Crystal record: BaAs2P (C2/m)

The starting structure is a calculated one, made by putting other elements into a structure from the Materials Project or the Crystallography Open Database and relaxing it with the learned potential PET-OMat.

Method
The geometry is from HSE06 (our DFT code, 420 eV cutoff) under symmetry constraints. Single-point runs followed with r2SCAN+SOC (our DFT code). Values from r2SCAN (our DFT code) follow a separate relaxation.

Computing times, on virtual CPUs of a shared AMD EPYC server
Method | k-points | One run
HSE06 (our DFT code) | 4×4×6 | 94 s on 2 CPUs
HSE06 (VASP) | 2×2×3 | not given
r2SCAN (our DFT code) | 4×4×6 | 50 s on 1 CPU
r2SCAN+SOC (our DFT code) | 4×4×6 | 59 s on 2 CPUs
SCAN+rVV10 (VASP) | 4×4×6 | not given
HSEsol (our DFT code) | 3×3×3 | 52 s on 1 CPU
One run is the wall time to compute the 8-atom cell from scratch, at fixed geometry with those k-points, plus any analysis of its bands, orbitals and charges, which differs between methods. Semilocal runs correct the energies, forces and stresses of HSE06 (VASP) for a coarse k-mesh, and a single run's time leaves them out.

The formation energy's elemental references include orthorhombic P.

Structure
data_BaAs2P
_symmetry_space_group_name_H-M 'C2/m'
_symmetry_Int_Tables_number 12
_cell_length_a 11.856
_cell_length_b 7.987
_cell_length_c 4.965
_cell_angle_alpha 90
_cell_angle_beta 113.34
_cell_angle_gamma 90
loop_
_atom_site_label
_atom_site_fract_x
_atom_site_fract_y
_atom_site_fract_z
P1 0.4073 0 0.0019
As1 0.4082 0.2357 0.2719
Ba1 0.1734 0 0.3262

Properties
Property | Method and value
Band gap (eV) | HSE06 gives 0.96, r2SCAN gives 0.68, r2SCAN+SOC gives 0.68
Formation energy (eV/atom) | HSE06 gives −0.747, r2SCAN gives −0.795
Volume per atom (Å³) | HSE06 gives 26.98, r2SCAN gives 27.20
Harmonic-mean hole mass (m_e) | r2SCAN gives 0.58

In HSE06 the gap is indirect. PBEsol in our DFT code disagrees on the band gap, giving 0.17 eV. Local-orbital PBEsol in the program CP2K disagrees on the band gap, giving 0.24 eV.

Stability
At 0 K, PBEsol in our DFT code finds no imaginary vibration at the zone centre.